Relaxed structures: NbW2Mo

Biaxial strain was applied to NbW2Mo in the (001) plane. Positive strain is tensile. Indices refer to the conventional cell of the ordered crystal (Pmmm). On the tetragonal axes of the simpler crystal in which Mo and W aren't told apart, (001) is of the type {100}. The atoms and the rest of the lattice relaxed, so that the only stress is the imposed one.

NbW2Mo (Pmmm), relaxed in PBE (VASP):
{"group": "Pmmm", "cell": {"a": 3.202, "b": 4.516, "c": 4.551}, "sites": [["Mo", "1d", 0.5, 0, 0.5], ["Nb", "1g", 0, 0.5, 0.5], ["W", "1a", 0, 0, 0], ["W", "1f", 0.5, 0.5, 0]]}

NbW2Mo (Pmmm), -0.5% biaxial strain in the (001) plane, relaxed in PBE (VASP):
{"group": "Pmmm", "cell": {"a": 3.186, "b": 4.493, "c": 4.573}, "sites": [["Mo", "1d", 0.5, 0, 0.5], ["Nb", "1g", 0, 0.5, 0.5], ["W", "1a", 0, 0, 0], ["W", "1f", 0.5, 0.5, 0]]}

NbW2Mo (Pmmm), -1% biaxial strain in the (001) plane, relaxed in PBE (VASP):
{"group": "Pmmm", "cell": {"a": 3.17, "b": 4.47, "c": 4.593}, "sites": [["Mo", "1d", 0.5, 0, 0.5], ["Nb", "1g", 0, 0.5, 0.5], ["W", "1a", 0, 0, 0], ["W", "1f", 0.5, 0.5, 0]]}

NbW2Mo (Pmmm), -1.5% biaxial strain in the (001) plane, relaxed in PBE (VASP):
{"group": "Pmmm", "cell": {"a": 3.154, "b": 4.448, "c": 4.613}, "sites": [["Mo", "1d", 0.5, 0, 0.5], ["Nb", "1g", 0, 0.5, 0.5], ["W", "1a", 0, 0, 0], ["W", "1f", 0.5, 0.5, 0]]}

NbW2Mo (Pmmm), -1.5% biaxial strain in the (001) plane, other dimensions held, relaxed in PBE (VASP):
{"group": "Pmmm", "cell": {"a": 3.154, "b": 4.448, "c": 4.551}, "sites": [["Mo", "1d", 0.5, 0, 0.5], ["Nb", "1g", 0, 0.5, 0.5], ["W", "1a", 0, 0, 0], ["W", "1f", 0.5, 0.5, 0]]}
